Computed properties of V2RuIrRh8 (C2/m)

This crystal was built from VIrRh4 (Cmmm) by replacing 50% of the Ir by Ru in an ordered pattern.

The DFT code relaxed the cell in r2SCAN, with the DFT code's soft PAW datasets, plane waves to 500 eV, Gaussian smearing of 0.1 eV. A copy was also relaxed with the hybrid HSE06 and the machine-learned potential MACE-MPA-0.

Computing times, on virtual CPUs of a shared AMD EPYC server
Method | k-points | One run
r2SCAN | 6×6×6 | 2.1 min on 1 CPU
r2SCAN (second run) | 6×6×6 | 97 s on 1 CPU
HSE06 | 6×6×6 | 88 s on 8 CPUs
MACE-MPA-0 | n/a | under 1 s on 1 CPU
One run is the wall time to compute the 12-atom cell from scratch, at fixed geometry with those k-points, plus any analysis of its bands, orbitals and charges, which differs between methods.

HSE06 tends to make a metal's bands too wide and its moments too large, so a GGA is often nearer to measurement. The density of states is a broadened average over interpolated bands, and can be 20% or more from the value at the Fermi level itself.

Property | Method and value
Formation energy (eV/atom) | r2SCAN gives −0.283, HSE06 gives −0.338, MACE-MPA-0 gives −0.255
Volume per atom (Å³) | r2SCAN gives 13.58, HSE06 gives 13.36, MACE-MPA-0 gives 14.01
Bulk modulus (GPa) | r2SCAN gives 284, MACE-MPA-0 gives 273
Density of states within 0.4 eV of E_F (states/eV per atom) | r2SCAN gives 0.89, HSE06 gives 0.60
Shear modulus (GPa) | r2SCAN gives 165, MACE-MPA-0 gives 144
Debye temperature from elasticity (K) | r2SCAN gives 505, MACE-MPA-0 gives 476

It has no band gap in r2SCAN, and the states at the Fermi level are mainly Rh d. It has none in HSE06 either.

At 0 K, PBEsol in a DFT program finds no imaginary vibration at the zone centre.

data_V2RuIrRh8
_symmetry_space_group_name_H-M 'C2/m'
_symmetry_Int_Tables_number 12
_cell_length_a 7.573
_cell_length_b 7.583
_cell_length_c 5.984
_cell_angle_alpha 90
_cell_angle_beta 108.45
_cell_angle_gamma 90
loop_
_atom_site_label
_atom_site_fract_x
_atom_site_fract_y
_atom_site_fract_z
V1 0.25 0.25 0
Rh1 0.0806 0.2495 0.3225
Rh2 0.1676 0 0.673
Rh3 0.3304 0 0.3237
Ru1 0 0 0
Ir1 0 0.5 0